Relaxed structures: CrIr5

In CrIr5, one Ir atom in 45 (site 2 of 3) was replaced by Ni or Ru. All runs used one cell of 54 atoms, in which the atoms and the lattice relaxed.

CrIr5 (P4/mmm), relaxed in PBEsol:
{"group": "P4/mmm", "cell": {"a": 2.689, "c": 11.289}, "sites": [["Cr", "1a", 0, 0, 0], ["Ir", "1d", 0.5, 0.5, 0.5], ["Ir", "2g", 0, 0, 0.3315], ["Ir", "2h", 0.5, 0.5, 0.1551]]}

CrIr5 (P4/mmm), relaxed in r2SCAN+rVV10:
{"group": "P4/mmm", "cell": {"a": 2.692, "c": 11.295}, "sites": [["Cr", "1a", 0, 0, 0], ["Ir", "1d", 0.5, 0.5, 0.5], ["Ir", "2g", 0, 0, 0.3316], ["Ir", "2h", 0.5, 0.5, 0.155]]}

CrIr5 (P4/mmm), relaxed in HSE06:
{"group": "P4/mmm", "cell": {"a": 2.686, "c": 11.257}, "sites": [["Cr", "1a", 0, 0, 0], ["Ir", "1d", 0.5, 0.5, 0.5], ["Ir", "2g", 0, 0, 0.3317], ["Ir", "2h", 0.5, 0.5, 0.1546]]}

Ni substituting for Ir (site 2 of 3) in CrIr5 (P4/mmm), 1 in 45, relaxed in r2SCAN:
{"group": "P4mm", "cell": {"a": 8.088, "c": 11.314}, "sites": [["Cr", "1a", 0, 0, 0.001], ["Cr", "4d", 0.3306, 0.3306, 0.0013], ["Cr", "4e", 0, 0.3338, 0.9998], ["Ir", "1a", 0, 0, 0.6678], ["Ir", "1b", 0.5, 0.5, 0.1548], ["Ir", "1b", 0.5, 0.5, 0.4995], ["Ir", "1b", 0.5, 0.5, 0.8417], ["Ir", "4d", 0.1657, 0.1657, 0.4996], ["Ir", "4d", 0.1667, 0.1667, 0.1557], ["Ir", "4d", 0.1669, 0.1669, 0.8451], ["Ir", "4d", 0.3325, 0.3325, 0.3316], ["Ir", "4d", 0.3326, 0.3326, 0.6679], ["Ir", "4e", 0, 0.3312, 0.3313], ["Ir", "4e", 0, 0.3335, 0.6681], ["Ir", "4f", 0.1664, 0.5, 0.4997], ["Ir", "4f", 0.1665, 0.5, 0.1551], ["Ir", "4f", 0.1671, 0.5, 0.8457], ["Ni", "1a", 0, 0, 0.3318]]}

Ni substituting for Ir (site 2 of 3) in CrIr5 (P4/mmm), 1 in 45, relaxed in PBEsol:
{"group": "P4mm", "cell": {"a": 8.055, "c": 11.276}, "sites": [["Cr", "1a", 0, 0, 0.0009], ["Cr", "4d", 0.331, 0.331, 0.0012], ["Cr", "4e", 0, 0.3336, 0.9999], ["Ir", "1a", 0, 0, 0.668], ["Ir", "1b", 0.5, 0.5, 0.1552], ["Ir", "1b", 0.5, 0.5, 0.4996], ["Ir", "1b", 0.5, 0.5, 0.8421], ["Ir", "4d", 0.1657, 0.1657, 0.4995], ["Ir", "4d", 0.1667, 0.1667, 0.1558], ["Ir", "4d", 0.1669, 0.1669, 0.8449], ["Ir", "4d", 0.3326, 0.3326, 0.668], ["Ir", "4d", 0.3326, 0.3326, 0.3314], ["Ir", "4e", 0, 0.3315, 0.3312], ["Ir", "4e", 0, 0.3334, 0.6683], ["Ir", "4f", 0.1664, 0.5, 0.4997], ["Ir", "4f", 0.1664, 0.5, 0.1553], ["Ir", "4f", 0.167, 0.5, 0.8454], ["Ni", "1a", 0, 0, 0.3318]]}

Ni substituting for Ir (site 2 of 3) in CrIr5 (P4/mmm), 1 in 45, relaxed in r2SCAN+rVV10:
{"group": "P4mm", "cell": {"a": 8.065, "c": 11.282}, "sites": [["Cr", "1a", 0, 0, 0.0009], ["Cr", "4d", 0.3308, 0.3308, 0.0013], ["Cr", "4e", 0, 0.3338, 0.9998], ["Ir", "1a", 0, 0, 0.668], ["Ir", "1b", 0.5, 0.5, 0.155], ["Ir", "1b", 0.5, 0.5, 0.4995], ["Ir", "1b", 0.5, 0.5, 0.8418], ["Ir", "4d", 0.1657, 0.1657, 0.4995], ["Ir", "4d", 0.1666, 0.1666, 0.1558], ["Ir", "4d", 0.1669, 0.1669, 0.845], ["Ir", "4d", 0.3326, 0.3326, 0.3315], ["Ir", "4d", 0.3326, 0.3326, 0.6679], ["Ir", "4e", 0, 0.3312, 0.3313], ["Ir", "4e", 0, 0.3335, 0.6682], ["Ir", "4f", 0.1663, 0.5, 0.4997], ["Ir", "4f", 0.1665, 0.5, 0.1552], ["Ir", "4f", 0.1671, 0.5, 0.8455], ["Ni", "1a", 0, 0, 0.3317]]}

Ni substituting for Ir (site 2 of 3) in CrIr5 (P4/mmm), 1 in 45, relaxed in HSE06:
{"group": "P4mm", "cell": {"a": 8.045, "c": 11.251}, "sites": [["Cr", "1a", 0, 0, 0.0004], ["Cr", "4d", 0.3284, 0.3284, 0.0019], ["Cr", "4e", 0, 0.3344, 0.9996], ["Ir", "1a", 0, 0, 0.6676], ["Ir", "1b", 0.5, 0.5, 0.1536], ["Ir", "1b", 0.5, 0.5, 0.4987], ["Ir", "1b", 0.5, 0.5, 0.8403], ["Ir", "4d", 0.1662, 0.1662, 0.5004], ["Ir", "4d", 0.1668, 0.1668, 0.1554], ["Ir", "4d", 0.1669, 0.1669, 0.8455], ["Ir", "4d", 0.3323, 0.3323, 0.3316], ["Ir", "4d", 0.3326, 0.3326, 0.6681], ["Ir", "4e", 0, 0.3303, 0.3314], ["Ir", "4e", 0, 0.3337, 0.6679], ["Ir", "4f", 0.1664, 0.5, 0.4995], ["Ir", "4f", 0.1667, 0.5, 0.1548], ["Ir", "4f", 0.1676, 0.5, 0.8461], ["Ni", "1a", 0, 0, 0.3312]]}

Ru substituting for Ir (site 2 of 3) in CrIr5 (P4/mmm), 1 in 45, relaxed in r2SCAN:
{"group": "P4mm", "cell": {"a": 8.097, "c": 11.322}, "sites": [["Cr", "1a", 0, 0, 0.0006], ["Cr", "4d", 0.3337, 0.3337, 0.9999], ["Cr", "4e", 0, 0.3335, 0.0001], ["Ir", "1a", 0, 0, 0.6682], ["Ir", "1b", 0.5, 0.5, 0.155], ["Ir", "1b", 0.5, 0.5, 0.5002], ["Ir", "1b", 0.5, 0.5, 0.8453], ["Ir", "4d", 0.1659, 0.1659, 0.4991], ["Ir", "4d", 0.1664, 0.1664, 0.1555], ["Ir", "4d", 0.1666, 0.1666, 0.8452], ["Ir", "4d", 0.3333, 0.3333, 0.3317], ["Ir", "4d", 0.3335, 0.3335, 0.6686], ["Ir", "4e", 0, 0.3316, 0.3315], ["Ir", "4e", 0, 0.3333, 0.6682], ["Ir", "4f", 0.1664, 0.5, 0.4999], ["Ir", "4f", 0.1666, 0.5, 0.8451], ["Ir", "4f", 0.1666, 0.5, 0.1549], ["Ru", "1a", 0, 0, 0.3319]]}

Ru substituting for Ir (site 2 of 3) in CrIr5 (P4/mmm), 1 in 45, relaxed in PBEsol:
{"group": "P4mm", "cell": {"a": 8.065, "c": 11.283}, "sites": [["Cr", "1a", 0, 0, 0.0005], ["Cr", "4d", 0.3337, 0.3337, 0.9999], ["Cr", "4e", 0, 0.3335, 0.0001], ["Ir", "1a", 0, 0, 0.6684], ["Ir", "1b", 0.5, 0.5, 0.1552], ["Ir", "1b", 0.5, 0.5, 0.5001], ["Ir", "1b", 0.5, 0.5, 0.8452], ["Ir", "4d", 0.1659, 0.1659, 0.4992], ["Ir", "4d", 0.1663, 0.1663, 0.1558], ["Ir", "4d", 0.1666, 0.1666, 0.845], ["Ir", "4d", 0.3333, 0.3333, 0.3315], ["Ir", "4d", 0.3335, 0.3335, 0.6687], ["Ir", "4e", 0, 0.3317, 0.3313], ["Ir", "4e", 0, 0.3333, 0.6683], ["Ir", "4f", 0.1665, 0.5, 0.4999], ["Ir", "4f", 0.1665, 0.5, 0.1552], ["Ir", "4f", 0.1666, 0.5, 0.8449], ["Ru", "1a", 0, 0, 0.3317]]}

Ru substituting for Ir (site 2 of 3) in CrIr5 (P4/mmm), 1 in 45, relaxed in r2SCAN+rVV10:
{"group": "P4mm", "cell": {"a": 8.074, "c": 11.29}, "sites": [["Cr", "1a", 0, 0, 0.0005], ["Cr", "4d", 0.3337, 0.3337, 0.9999], ["Cr", "4e", 0, 0.3335, 0.0001], ["Ir", "1a", 0, 0, 0.6683], ["Ir", "1b", 0.5, 0.5, 0.1551], ["Ir", "1b", 0.5, 0.5, 0.5002], ["Ir", "1b", 0.5, 0.5, 0.8452], ["Ir", "4d", 0.1659, 0.1659, 0.4992], ["Ir", "4d", 0.1664, 0.1664, 0.1557], ["Ir", "4d", 0.1666, 0.1666, 0.8451], ["Ir", "4d", 0.3333, 0.3333, 0.3316], ["Ir", "4d", 0.3335, 0.3335, 0.6687], ["Ir", "4e", 0, 0.3317, 0.3314], ["Ir", "4e", 0, 0.3333, 0.6682], ["Ir", "4f", 0.1664, 0.5, 0.4999], ["Ir", "4f", 0.1666, 0.5, 0.845], ["Ir", "4f", 0.1666, 0.5, 0.1551], ["Ru", "1a", 0, 0, 0.3318]]}

Ru substituting for Ir (site 2 of 3) in CrIr5 (P4/mmm), 1 in 45, relaxed in HSE06:
{"group": "P4mm", "cell": {"a": 8.054, "c": 11.256}, "sites": [["Cr", "1a", 0, 0, 0.0008], ["Cr", "4d", 0.3341, 0.3341, 0.9997], ["Cr", "4e", 0, 0.3337, 0.0001], ["Ir", "1a", 0, 0, 0.6682], ["Ir", "1b", 0.5, 0.5, 0.1549], ["Ir", "1b", 0.5, 0.5, 0.5005], ["Ir", "1b", 0.5, 0.5, 0.8455], ["Ir", "4d", 0.1658, 0.1658, 0.499], ["Ir", "4d", 0.1664, 0.1664, 0.1553], ["Ir", "4d", 0.1665, 0.1665, 0.8454], ["Ir", "4d", 0.3334, 0.3334, 0.3318], ["Ir", "4d", 0.3336, 0.3336, 0.6685], ["Ir", "4e", 0, 0.3314, 0.3314], ["Ir", "4e", 0, 0.3332, 0.6681], ["Ir", "4f", 0.1661, 0.5, 0.4999], ["Ir", "4f", 0.1664, 0.5, 0.8453], ["Ir", "4f", 0.1667, 0.5, 0.1548], ["Ru", "1a", 0, 0, 0.3318]]}
